RePt2Ni (P4/mmm)

RePt2Ni was derived from FePt2Ni (P4/mmm) by replacing Fe by Re.

VASP relaxed the cell in PBEsol, with PBE PAW potentials (Ni, Re, Pt), a 450 eV cutoff, Gaussian smearing of 0.1 eV. A copy was also relaxed with the machine-learned potential PET-OMat-S.

Computing times, on virtual CPUs of a shared server
Method | k-points | One run
PBEsol (VASP) | 10×10×11 | 80 s on 1 CPU
PET-OMat-S | n/a | under 1 s on 1 CPU
One run is the wall time to compute the 4-atom cell from scratch, at fixed geometry with those k-points, plus any analysis of its bands, orbitals and charges, which differs between methods.

The properties listed below are for a state with no moment on Ni. The plasma energy is the unscreened one, from the bands' slopes on the Fermi surface, which was sampled on a fine grid of its own, and not on the k-mesh. It is not the plasmon's energy, which is shifted by transitions between bands. Among metals that have been measured, Drude fits to optical data mostly come within 10% of such values for simple and noble metals. They are up to about 40% lower for transition metals and their compounds, and lower still for strongly correlated ones. The mean over directions is a root mean square. Spin-orbit coupling can matter with Pt and Re: in tests on metals with 5d elements, it lowered the plasma energy by 5% typically and 17% at most. The product ρλ of resistivity and mean free path follows from the Fermi surface alone, which was sampled on a fine grid of its own, and not on the k-mesh. It assumes one mean free path λ for all electrons, and gives neither ρ nor λ by itself. The smaller it is, the less resistivity a thin film's or wire's surfaces add. As a guide to real films it is rough: among metals that have been measured, fits to resistivity against thickness match it for some, and are larger for most, at times tenfold. The mean over directions is a harmonic one. Spin-orbit coupling can matter with Pt and Re: in tests on W and Pt, it raised ρλ by 10 to 25%.

Method | Formation energy (eV/atom) | Volume per atom (Å³) | Drude plasma energy (mean over directions), in eV | Resistivity times mean free path, ρλ (mean over directions), in 10⁻¹⁶ Ω m²
PBEsol | 0.110 | 13.77 | 6.15 | 5.07
PET-OMat-S | 0.100 | 14.35 | n/a | n/a

It has no band gap in PBEsol, and the states at the Fermi level are mainly Re d, Pt d and Ni d.

At 0 K, PBEsol finds no imaginary vibration at the zone centre. In PBEsol it is unstable against its elements.

The crystal is tetragonal (P4/mmm). Its primitive cell in JSON:
{"lattice_angstrom": [[3.7938, 0.0, 0.0], [0.0, 3.7938, 0.0], [0.0, 0.0, 3.826]], "species": ["Re", "Ni", "Pt", "Pt"], "fractional": [[0.0, 0.0, 0.0], [0.5, 0.5, 0.0], [0.5, 0.0, 0.5], [0.0, 0.5, 0.5]]}